Cubic CuZnCr4O8 from first principles

The starting structure is that of CoZnCr4O8 (R3m), with Co replaced by Cu.

Method
VASP relaxed the atoms and the lattice in PBE+U, with PBE PAW potentials (O, Cr_pv, Cu, Zn), a 520 eV cutoff, Gaussian smearing of 0.05 eV, U = 3.7 eV on Cr d and 5×5×5 k-points along the computed cell's own vectors. r2SCAN was run once at that geometry, with no U, from the same starting spins. Its potential for Cr has the 3p shell in the core. The spins are collinear and spin–orbit coupling is left out, so no moment has an orbital part. An atom's moment is the part within a sphere round it, so the atoms' moments needn't add up to the cell's. In a test, such moments on V to Ni lay typically 0.2 to 0.4 μB from measured ordered moments. In a test, a search of spin orders like the one below ended with antiparallel spins for three in four known antiferromagnets, and with parallel ones for seven in eight ferromagnets.

Computing times, on virtual CPUs of a shared Intel Xeon server
Method | k-points | Work | Runs | Total CPU time
PBE+U (VASP) | 5×5×5 | 1 cell of 28 atoms, relaxed | 5 | 19 h
r2SCAN (VASP) | 5×5×5 | 1 cell of 28 atoms, fixed geometry | 1 | 3.2 h
A total includes any relaxation, mostly from another method's geometry, and further runs for band edges, spin states, other properties or references, whose cells and meshes can differ.

In a metal, r2SCAN tends to overstate moments. The PBE+U formation energy is against the pure elements, each relaxed by the same method but with no U on Cr. It includes the fitted corrections of Wang et al. (2021) that the Materials Project uses: −0.687 eV for each O and −1.999 eV for each Cr. In a test on known compounds, such values lay typically 0.05 eV per atom from measured enthalpies, and over 0.18 in one case of ten. It doesn't show whether the crystal is stable against other compounds.

Structure
The crystal is cubic (F-43m). Its 28-atom cell in JSON:
{"lattice_angstrom": [[-2.9952, 5.1878, 0.0], [2.9952, 5.1878, 0.0], [-2.9952, -1.7293, -9.7822]], "species": ["O", "O", "O", "O", "O", "O", "O", "O", "O", "O", "O", "O", "O", "O", "O", "O", "Cr", "Cr", "Cr", "Cr", "Cr", "Cr", "Cr", "Cr", "Cu", "Cu", "Zn", "Zn"], "fractional": [[0.4317, 0.1366, 0.7049], [0.9317, 0.1366, 0.2049], [0.2049, 0.1366, 0.9317], [0.7049, 0.1366, 0.4317], [0.2049, 0.5902, 0.9317], [0.7049, 0.5902, 0.4317], [0.6585, 0.1366, 0.9317], [0.1585, 0.1366, 0.4317], [0.6936, 0.6128, 0.9192], [0.1936, 0.6128, 0.4192], [0.9191, 0.6128, 0.6936], [0.4191, 0.6128, 0.1936], [0.9191, 0.1617, 0.6936], [0.4191, 0.1617, 0.1936], [0.4681, 0.6128, 0.6936], [0.9681, 0.6128, 0.1936], [0.0627, 0.3752, 0.3124], [0.0627, 0.8745, 0.3124], [0.5621, 0.3752, 0.3124], [0.8124, 0.3752, 0.5628], [0.3124, 0.3752, 0.0628], [0.5627, 0.3752, 0.8124], [0.5627, 0.8745, 0.8124], [0.0621, 0.3752, 0.8124], [0.125, 0.75, 0.625], [0.625, 0.75, 0.125], [0.0, 0.0, 0.0], [0.5, 0.0, 0.5]]}

Spin moments in μB, in the same order of atoms:
PBE+U: −0.05 −0.05 −0.05 −0.05 −0.05 −0.05 −0.05 −0.05 −0.10 −0.10 −0.10 −0.10 −0.10 −0.10 −0.10 −0.10 2.95 2.95 2.95 2.95 2.95 2.95 2.95 2.95 −0.52 −0.52 0.02 0.02
r2SCAN: −0.01 −0.01 −0.01 −0.01 −0.01 −0.01 −0.01 −0.01 −0.06 −0.06 −0.06 −0.06 −0.06 −0.06 −0.06 −0.06 2.85 2.85 2.85 2.85 2.85 2.85 2.85 2.85 −0.44 −0.44 0.03 0.03

Results
Net spin moment of the 28-atom cell: PBE+U gives 22.00 μB, r2SCAN gives 22.01 μB
Formation energy: PBE+U gives −2.091 eV/atom
Volume: PBE+U gives 10.86 Å³ per atom

In PBE+U the state given has antiparallel spins that don't cancel, and no gap or one of under 0.1 eV. Its spins started with sizes of 4 μB on Cr and 1 μB on Cu. The crystal was first relaxed from a start with parallel spins, and two other patterns of signs were then tried at that geometry. The first state is the one given. The nearest other had antiparallel spins that cancel, and lay 12 meV per atom of Cr or Cu above it. An order that wasn't tried may lie lower. The relaxation kept the symmetry of the atoms and their starting spins. Any distortions of under 0.02 Å were then averaged out. The crystal started in the space group R3m and ended in F-43m.